Relaxed structures: MnCo5Ga4

Films of MnCo5Ga4 with (110) faces were cut to different thicknesses. Each has the bulk's composition, and bare surfaces. The in-plane lattice was held at the bulk's, and all atoms relaxed.

The (110) surface of MnCo5Ga4 (P4/mmm), 4.0 Å film, spin-polarized, relaxed in PBEsol:
20
Lattice="14.1053 0 0 0 4.0213 0 0 0 15.0107" pbc="T T F"
Ga 2.853 2.011 6.173
Ga 5.68 2.011 6.228
Ga 8.425 2.011 6.228
Ga 11.252 2.011 6.173
Mn 0 2.011 6.472
Co 4.281 0 6.729
Co 7.053 0 6.674
Co 9.825 0 6.729
Co 1.562 0 6.761
Co 12.544 0 6.761
Co 1.562 2.011 8.249
Co 12.544 2.011 8.249
Co 4.281 2.011 8.282
Co 7.053 2.011 8.336
Co 9.825 2.011 8.282
Mn 0 0 8.538
Ga 2.853 0 8.838
Ga 5.68 0 8.783
Ga 8.425 0 8.783
Ga 11.252 0 8.838

The (110) surface of MnCo5Ga4 (P4/mmm), 4.0 Å film, spin-polarized, relaxed in r2SCAN (doubtful):
20
Lattice="14.0456 0 0 0 4.0803 0 0 0 15.0107" pbc="T T F"
Ga 5.733 2.04 6.037
Ga 8.312 2.04 6.037
Ga 3.045 2.04 6.183
Ga 11.001 2.04 6.183
Mn 0 2.04 6.474
Co 7.023 0 6.643
Co 1.696 0 6.729
Co 4.476 0 6.674
Co 9.569 0 6.674
Co 12.35 0 6.729
Co 1.696 2.04 8.281
Co 4.476 2.04 8.337
Co 9.569 2.04 8.337
Co 12.35 2.04 8.281
Co 7.023 2.04 8.368
Mn 0 0 8.537
Ga 3.045 0 8.828
Ga 11.001 0 8.828
Ga 5.733 0 8.973
Ga 8.312 0 8.973

The (110) surface of MnCo5Ga4 (P4/mmm), 6.0 Å film, spin-polarized, relaxed in PBEsol:
30
Lattice="14.1053 0 0 0 4.0213 0 0 0 17.0213" pbc="T T F"
Ga 2.776 2.011 6.315
Ga 11.329 2.011 6.315
Ga 5.633 2.011 6.357
Ga 8.473 2.011 6.357
Mn 0 2.011 6.501
Co 1.417 0 6.628
Co 4.222 0 6.594
Co 7.053 0 6.603
Co 9.884 0 6.594
Co 12.689 0 6.628
Mn 0 0 8.511
Ga 2.818 0 8.511
Ga 5.634 0 8.511
Ga 8.471 0 8.511
Ga 11.287 0 8.511
Co 1.363 2.011 8.511
Co 4.195 2.011 8.511
Co 7.053 2.011 8.511
Co 9.91 2.011 8.511
Co 12.743 2.011 8.511
Co 1.417 0 10.393
Co 4.222 0 10.428
Co 7.053 0 10.418
Co 9.884 0 10.428
Co 12.689 0 10.393
Mn 0 2.011 10.521
Ga 2.776 2.011 10.706
Ga 5.633 2.011 10.664
Ga 8.473 2.011 10.664
Ga 11.329 2.011 10.706

The (110) surface of MnCo5Ga4 (P4/mmm), 8.0 Å film, spin-polarized, relaxed in PBEsol:
40
Lattice="14.1053 0 0 0 4.0213 0 0 0 19.032" pbc="T T F"
Ga 2.773 2.011 6.285
Ga 5.632 2.011 6.326
Ga 8.473 2.011 6.326
Ga 11.332 2.011 6.285
Mn 0 2.011 6.464
Co 4.207 0 6.617
Co 7.053 0 6.619
Co 9.899 0 6.617
Co 1.412 0 6.662
Co 12.693 0 6.662
Mn 0 0 8.522
Ga 5.634 0 8.53
Ga 8.471 0 8.53
Co 1.358 2.011 8.495
Co 4.217 2.011 8.502
Co 7.053 2.011 8.517
Co 9.888 2.011 8.502
Co 12.747 2.011 8.495
Ga 2.801 0 8.553
Ga 11.305 0 8.553
Co 1.358 0 10.537
Co 4.217 0 10.53
Co 7.053 0 10.515
Co 9.888 0 10.53
Co 12.747 0 10.537
Mn 0 2.011 10.51
Ga 2.801 2.011 10.479
Ga 5.634 2.011 10.502
Ga 8.471 2.011 10.502
Ga 11.305 2.011 10.479
Co 1.412 2.011 12.37
Co 4.207 2.011 12.415
Co 7.053 2.011 12.413
Co 9.899 2.011 12.415
Co 12.693 2.011 12.37
Mn 0 0 12.568
Ga 2.773 0 12.747
Ga 5.632 0 12.706
Ga 8.473 0 12.706
Ga 11.332 0 12.747
